Relaxed structures: InLiO

Films of InLiO with (110) faces were cut to different thicknesses. Each has the bulk's composition, and bare surfaces. Indices refer to the conventional cell of the ordered crystal (P4/mmm). The in-plane lattice was held at the bulk's, and all atoms relaxed.

InLiO (P4/mmm), relaxed in PBE (SIESTA):
{"group": "P4/mmm", "cell": {"a": 3.041, "c": 4.57}, "sites": [["In", "1d", 0.5, 0.5, 0.5], ["Li", "1a", 0, 0, 0], ["O", "1c", 0.5, 0.5, 0]]}

The (110) surface of InLiO (P4/mmm), 4.1 Å film, relaxed in LDA (VASP):
6
Lattice="4.424 0 0 0 4.1462 0 0 0 15.0733" pbc="T T F"
O 0 3.11 6.37
In 2.212 3.11 6.46
Li 0 1.037 6.663
Li 0 3.11 8.41
In 2.212 1.037 8.614
O 0 1.037 8.703

The (110) surface of InLiO (P4/mmm), 4.1 Å film, relaxed in PBE (SIESTA):
6
Lattice="4.5699 0 0 0 4.3005 0 0 0 15.0733" pbc="T T F"
O 0 3.225 6.321
In 2.285 3.225 6.374
Li 0 1.075 6.659
Li 0 3.225 8.415
In 2.285 1.075 8.7
O 0 1.075 8.753

The (110) surface of InLiO (P4/mmm), 6.2 Å film, relaxed in LDA (VASP):
9
Lattice="4.424 0 0 0 4.1462 0 0 0 17.1466" pbc="T T F"
O 0 3.11 6.318
In 2.212 3.11 6.442
Li 0 1.037 6.648
O 0 1.037 8.573
In 2.212 1.037 8.573
Li 0 3.11 8.573
Li 0 1.037 10.499
In 2.212 3.11 10.704
O 0 3.11 10.828

The (110) surface of InLiO (P4/mmm), 6.2 Å film, relaxed in PBE (SIESTA):
9
Lattice="4.5699 0 0 0 4.3005 0 0 0 17.1466" pbc="T T F"
O 0 3.225 6.24
In 2.285 3.225 6.339
Li 0 1.075 6.599
O 0 1.075 8.573
In 2.285 1.075 8.573
Li 0 3.225 8.573
Li 0 1.075 10.548
In 2.285 3.225 10.807
O 0 3.225 10.907

The (110) surface of InLiO (P4/mmm), 8.3 Å film, relaxed in LDA (VASP):
12
Lattice="4.424 0 0 0 4.1462 0 0 0 19.2198" pbc="T T F"
O 0 3.11 6.233
In 2.212 3.11 6.386
Li 0 1.037 6.618
In 2.212 1.037 8.522
O 0 1.037 8.555
Li 0 3.11 8.668
Li 0 1.037 10.552
O 0 3.11 10.665
In 2.212 3.11 10.698
Li 0 3.11 12.602
In 2.212 1.037 12.834
O 0 1.037 12.986

The (110) surface of InLiO (P4/mmm), 8.3 Å film, relaxed in PBE (SIESTA):
12
Lattice="4.5699 0 0 0 4.3005 0 0 0 19.2198" pbc="T T F"
O 0 3.225 6.127
In 2.285 3.225 6.253
Li 0 1.075 6.542
O 0 1.075 8.523
In 2.285 1.075 8.489
Li 0 3.225 8.624
Li 0 1.075 10.596
O 0 3.225 10.697
In 2.285 3.225 10.73
Li 0 3.225 12.678
In 2.285 1.075 12.967
O 0 1.075 13.093

The (110) surface of InLiO (P4/mmm), 10.4 Å film, relaxed in LDA (VASP):
15
Lattice="4.424 0 0 0 4.1462 0 0 0 21.2931" pbc="T T F"
O 0 3.11 6.248
In 2.212 3.11 6.428
Li 0 1.037 6.629
In 2.212 1.037 8.527
O 0 1.037 8.56
Li 0 3.11 8.681
Li 0 1.037 10.647
O 0 3.11 10.647
In 2.212 3.11 10.647
Li 0 3.11 12.612
O 0 1.037 12.733
In 2.212 1.037 12.766
Li 0 1.037 14.664
In 2.212 3.11 14.865
O 0 3.11 15.045

The (110) surface of InLiO (P4/mmm), 10.4 Å film, relaxed in PBE (SIESTA):
15
Lattice="4.5699 0 0 0 4.3005 0 0 0 21.2931" pbc="T T F"
O 0 3.225 6.101
In 2.285 3.225 6.235
Li 0 1.075 6.512
In 2.285 1.075 8.45
O 0 1.075 8.489
Li 0 3.225 8.6
Li 0 1.075 10.647
O 0 3.225 10.647
In 2.285 3.225 10.647
Li 0 3.225 12.693
O 0 1.075 12.804
In 2.285 1.075 12.843
Li 0 1.075 14.782
In 2.285 3.225 15.058
O 0 3.225 15.193
